Relaxed structures: SnGeS4

In SnGeS4, one S atom in 16 (next to 3 Ge) was replaced by P or Sb. All runs used one cell of 24 atoms, in which the atoms and the lattice relaxed.

P substituting for S (next to 3 Ge) in SnGeS4 (P-3m1), 1 in 16, spin-polarized, relaxed in rev-vdW-DF2 (VASP):
{"group": "P3m1", "cell": {"a": 7.19, "c": 11.314}, "sites": [["Ge", "1c", "2/3", "1/3", 0.9971], ["Ge", "3d", 0.1689, 0.3378, 0.0072], ["P", "1a", 0, 0, 0.1167], ["S", "1a", 0, 0, 0.6319], ["S", "1b", "1/3", "2/3", 0.3641], ["S", "1b", "1/3", "2/3", 0.8854], ["S", "3d", 0.3299, 0.165, 0.3624], ["S", "3d", 0.3373, 0.1687, 0.8817], ["S", "3d", 0.5009, 0.0019, 0.6309], ["S", "3d", 0.5014, 0.0028, 0.123], ["Sn", "1c", "2/3", "1/3", 0.4953], ["Sn", "3d", 0.1666, 0.3333, 0.4979]]}

Sb substituting for S (next to 3 Ge) in SnGeS4 (P-3m1), 1 in 16, relaxed in rev-vdW-DF2 (VASP):
{"group": "P3m1", "cell": {"a": 7.149, "c": 11.88}, "sites": [["Ge", "1c", "2/3", "1/3", 0.0006], ["Ge", "3d", 0.1666, 0.3333, 0.9902], ["S", "1a", 0, 0, 0.629], ["S", "1b", "1/3", "2/3", 0.3722], ["S", "1b", "1/3", "2/3", 0.881], ["S", "3d", 0.0038, 0.5019, 0.6307], ["S", "3d", 0.3371, 0.1685, 0.374], ["S", "3d", 0.344, 0.172, 0.8764], ["S", "3d", 0.5027, 0.0053, 0.1138], ["Sb", "1a", 0, 0, 0.1511], ["Sn", "1c", "2/3", "1/3", 0.5072], ["Sn", "3d", 0.1669, 0.3339, 0.5011]]}
